Relaxed structures: LiLaW2O8

Biaxial strain was applied to LiLaW2O8 in the (001) plane. Positive strain is tensile. The atoms and the rest of the lattice relaxed, so that the only stress is the imposed one.

LiLaW2O8 (I-4), unstable to distortion according to a learned potential, relaxed in PBEsol (VASP):
{"group": "I-4", "cell": {"a": 5.297, "c": 11.257}, "sites": [["La", "2a", 0, 0, 0], ["Li", "2d", 0, 0.5, 0.75], ["O", "8g", 0.1521, 0.2411, 0.5876], ["O", "8g", 0.1571, 0.7349, 0.1614], ["W", "2b", 0, 0, 0.5], ["W", "2c", 0, 0.5, 0.25]]}

LiLaW2O8 (I-4), -1% biaxial strain in the (001) plane, relaxed in PBEsol (VASP):
{"group": "I-4", "cell": {"a": 5.244, "c": 11.34}, "sites": [["La", "2a", 0, 0, 0], ["Li", "2d", 0, 0.5, 0.75], ["O", "8g", 0.1532, 0.2428, 0.5873], ["O", "8g", 0.1603, 0.7362, 0.1621], ["W", "2b", 0, 0, 0.5], ["W", "2c", 0, 0.5, 0.25]]}

LiLaW2O8 (I-4), -2% biaxial strain in the (001) plane, relaxed in PBEsol (VASP):
{"group": "I-4", "cell": {"a": 5.191, "c": 11.429}, "sites": [["La", "2a", 0, 0, 0], ["Li", "2d", 0, 0.5, 0.75], ["O", "8g", 0.154, 0.2445, 0.587], ["O", "8g", 0.1631, 0.7378, 0.1629], ["W", "2b", 0, 0, 0.5], ["W", "2c", 0, 0.5, 0.25]]}

LiLaW2O8 (I-4), -3% biaxial strain in the (001) plane, relaxed in PBEsol (VASP):
{"group": "I-4", "cell": {"a": 5.138, "c": 11.525}, "sites": [["La", "2a", 0, 0, 0], ["Li", "2d", 0, 0.5, 0.75], ["O", "8g", 0.1545, 0.2462, 0.5867], ["O", "8g", 0.1655, 0.7396, 0.1636], ["W", "2b", 0, 0, 0.5], ["W", "2c", 0, 0.5, 0.25]]}

LiLaW2O8 (I-4), -3% biaxial strain in the (001) plane, other dimensions held, relaxed in PBEsol (VASP):
{"group": "I-4", "cell": {"a": 5.138, "c": 11.256}, "sites": [["La", "2a", 0, 0, 0], ["Li", "2d", 0, 0.5, 0.75], ["O", "8g", 0.1565, 0.2448, 0.5891], ["O", "8g", 0.1699, 0.7375, 0.1623], ["W", "2b", 0, 0, 0.5], ["W", "2c", 0, 0.5, 0.25]]}
